Relaxed structures: ScTeI

One point defect at a time was put into ScTeI: Te vacancy; Te-on-I antisite. The perfect cell has 27 atoms. Its lattice was held, and the atoms relaxed.

A neutral Te vacancy in ScTeI (P3m1), 27-atom cell, spin-polarized, relaxed in r2SCAN+D3(BJ):
{"group": "R3m", "cell": {"a": 12.324, "c": 20.495}, "sites": [["I", "9b", 0.2176, 0.1088, 0.1308], ["I", "9b", 0.2207, 0.1103, 0.7978], ["I", "9b", 0.2217, 0.4434, 0.1328], ["Sc", "9b", 0.1022, 0.5511, 0.5495], ["Sc", "9b", 0.1109, 0.5554, 0.2231], ["Sc", "9b", 0.111, 0.5555, 0.8915], ["Te", "3a", 0, 0, 0.3006], ["Te", "3a", 0, 0, 0.6322], ["Te", "18c", 0.0007, 0.3281, 0.9653]]}

A neutral Te vacancy in ScTeI (P3m1), 27-atom cell, spin-polarized, relaxed in rVV10:
{"group": "R3m", "cell": {"a": 12.43, "c": 20.365}, "sites": [["I", "9b", 0.2169, 0.1084, 0.1288], ["I", "9b", 0.2203, 0.1101, 0.7965], ["I", "9b", 0.2217, 0.4434, 0.1312], ["Sc", "9b", 0.1002, 0.5501, 0.5494], ["Sc", "9b", 0.1109, 0.5554, 0.2233], ["Sc", "9b", 0.111, 0.5555, 0.8918], ["Te", "3a", 0, 0, 0.3022], ["Te", "3a", 0, 0, 0.6338], ["Te", "18c", 0.0007, 0.3283, 0.967]]}

A neutral Te-on-I antisite in ScTeI (P3m1), 27-atom cell, spin-polarized, relaxed in r2SCAN+D3(BJ):
{"group": "R3m", "cell": {"a": 12.324, "c": 20.495}, "sites": [["I", "3a", 0, 0, 0.3539], ["I", "3a", 0, 0, 0.6873], ["I", "18c", 0.0006, 0.3346, 0.0205], ["Sc", "9b", 0.2157, 0.1078, 0.1082], ["Sc", "9b", 0.2221, 0.1111, 0.778], ["Sc", "9b", 0.2221, 0.1111, 0.4447], ["Te", "3a", 0, 0, 0.0229], ["Te", "9b", 0.1097, 0.5548, 0.8544], ["Te", "9b", 0.11, 0.555, 0.5204], ["Te", "9b", 0.1111, 0.5556, 0.1876]]}

A neutral Te-on-I antisite in ScTeI (P3m1), 27-atom cell, spin-polarized, relaxed in rVV10:
{"group": "R3m", "cell": {"a": 12.43, "c": 20.365}, "sites": [["I", "3a", 0, 0, 0.3521], ["I", "3a", 0, 0, 0.6858], ["I", "18c", 0.0005, 0.3346, 0.0189], ["Sc", "9b", 0.2159, 0.1079, 0.1082], ["Sc", "9b", 0.222, 0.111, 0.4449], ["Sc", "9b", 0.222, 0.111, 0.7784], ["Te", "3a", 0, 0, 0.0208], ["Te", "9b", 0.11, 0.555, 0.8556], ["Te", "9b", 0.11, 0.555, 0.5222], ["Te", "9b", 0.1111, 0.2222, 0.5226]]}
